Relaxed structures: Ge3Sn

Films of Ge3Sn with (10-10) faces were cut to different thicknesses. Hydrogen caps every broken bond. The in-plane lattice was held at the bulk's, and all atoms relaxed.

The (10-10) surface of Ge3Sn (P-3m1), 3.6 Å film, hydrogen-capped, relaxed in PBEsol (GPAW):
16
Lattice="4.1651 0 0 0 13.6912 0 0 0 18.3852" pbc="T T F"
H 0 8.364 6.6
H 0 11.813 6.566
H 2.083 1.905 7.525
H 2.083 5.085 7.799
Ge 0 11.318 8.047
Ge 0 8.87 8.077
Ge 2.083 8.059 9.124
Sn 2.083 1.389 9.17
Sn 2.083 12.302 9.215
Ge 2.083 5.633 9.261
Ge 0 2.373 10.339
Ge 0 4.821 10.308
H 2.083 8.607 10.586
H 2.083 11.786 10.86
H 0 1.878 11.819
H 0 5.328 11.786

The (10-10) surface of Ge3Sn (P-3m1), 7.2 Å film, hydrogen-capped, relaxed in PBEsol (GPAW):
24
Lattice="4.1651 0 0 0 13.6912 0 0 0 21.9957" pbc="T T F"
H 0 11.688 6.469
H 0 8.233 6.729
H 2.083 1.929 7.488
H 2.083 5.105 7.855
Ge 0 11.284 7.981
Ge 0 8.837 8.175
Sn 2.083 1.394 9.134
Sn 2.083 12.286 9.161
Ge 2.083 5.622 9.336
Ge 2.083 8.069 9.285
Ge 0 2.325 10.381
Ge 0 4.801 10.408
Ge 2.083 8.891 11.588
Ge 2.083 11.366 11.614
Ge 0 5.622 12.711
Ge 0 8.07 12.66
Sn 0 1.406 12.834
Sn 0 12.297 12.862
Ge 2.083 4.855 13.821
Ge 2.083 2.407 14.015
H 0 8.586 14.14
H 0 11.762 14.508
H 2.083 5.458 15.267
H 2.083 2.003 15.526

The (10-10) surface of Ge3Sn (P-3m1), 10.8 Å film, hydrogen-capped, relaxed in PBEsol (GPAW):
32
Lattice="4.1651 0 0 0 13.6912 0 0 0 25.6061" pbc="T T F"
H 0 11.611 6.418
H 0 8.169 6.805
H 2.083 1.911 7.436
H 2.083 5.077 7.94
Ge 0 11.262 7.943
Ge 0 8.823 8.23
Sn 2.083 1.396 9.089
Sn 2.083 12.278 9.112
Ge 2.083 8.066 9.35
Ge 2.083 5.625 9.41
Ge 0 2.335 10.335
Ge 0 4.808 10.484
Ge 2.083 11.36 11.574
Ge 2.083 8.88 11.66
Sn 0 1.399 12.776
Ge 0 5.606 12.816
Ge 0 8.085 12.79
Sn 0 12.293 12.83
Ge 2.083 4.811 13.946
Ge 2.083 2.331 14.032
Ge 0 8.883 15.123
Ge 0 11.356 15.271
Ge 2.083 8.066 16.196
Ge 2.083 5.626 16.257
Sn 2.083 1.414 16.494
Sn 2.083 12.295 16.517
Ge 0 4.868 17.376
Ge 0 2.429 17.664
H 2.083 8.614 17.667
H 2.083 11.78 18.17
H 0 5.522 18.801
H 0 2.08 19.189

The (10-10) surface of Ge3Sn (P-3m1), 14.4 Å film, hydrogen-capped, relaxed in PBEsol (GPAW):
40
Lattice="4.1651 0 0 0 13.6912 0 0 0 29.2165" pbc="T T F"
H 0 11.544 6.386
H 0 8.116 6.87
H 2.083 1.906 7.403
Ge 0 11.238 7.92
H 2.083 5.07 7.997
Ge 0 8.807 8.278
Sn 2.083 1.395 9.058
Sn 2.083 12.271 9.073
Ge 2.083 8.062 9.408
Ge 2.083 5.623 9.466
Ge 0 2.327 10.31
Ge 0 4.797 10.533
Ge 2.083 11.367 11.541
Ge 2.083 8.891 11.714
Sn 0 1.399 12.75
Ge 0 8.085 12.847
Sn 0 12.291 12.797
Ge 0 5.612 12.869
Ge 2.083 2.358 13.985
Ge 2.083 4.838 14.016
Ge 0 8.853 15.2
Ge 0 11.334 15.231
Ge 2.083 8.079 16.347
Sn 2.083 1.4 16.42
Ge 2.083 5.606 16.37
Sn 2.083 12.292 16.466
Ge 0 4.801 17.502
Ge 0 2.324 17.675
Ge 2.083 8.894 18.683
Ge 2.083 11.364 18.907
Ge 0 5.63 19.809
Ge 0 8.068 19.751
Sn 0 1.42 20.143
Sn 0 12.296 20.159
Ge 2.083 4.884 20.939
H 0 8.622 21.22
Ge 2.083 2.453 21.297
H 0 11.785 21.813
H 2.083 5.575 22.346
H 2.083 2.147 22.831
